Relaxed structures: MoO2

The crystal structure of MoO2 was changed from rutile to P21/c, I4/m or fluorite. The composition was held, and the atoms and the lattice relaxed within each structure's symmetry.

MoO2 (I4/m), spin-polarized, relaxed in PBE (VASP):
{"group": "I4/m", "cell": {"a": 10.449, "c": 3.197}, "sites": [["Mo", "8h", 0.1483, 0.6667, 0.5], ["O", "8h", 0.0419, 0.3408, 0.5], ["O", "8h", 0.1599, 0.7889, 0]]}

MoO2 (Fm-3m), spin-polarized, relaxed in PBE (VASP):
{"group": "Fm-3m", "cell": {"a": 4.955}, "sites": [["Mo", "4a", 0, 0, 0], ["O", "8c", 0.25, 0.25, 0.25]]}

MoO2 (Fm-3m), spin-polarized, relaxed in PBEsol (SIESTA):
{"group": "Fm-3m", "cell": {"a": 4.907}, "sites": [["Mo", "4a", 0, 0, 0], ["O", "8c", 0.25, 0.25, 0.25]]}
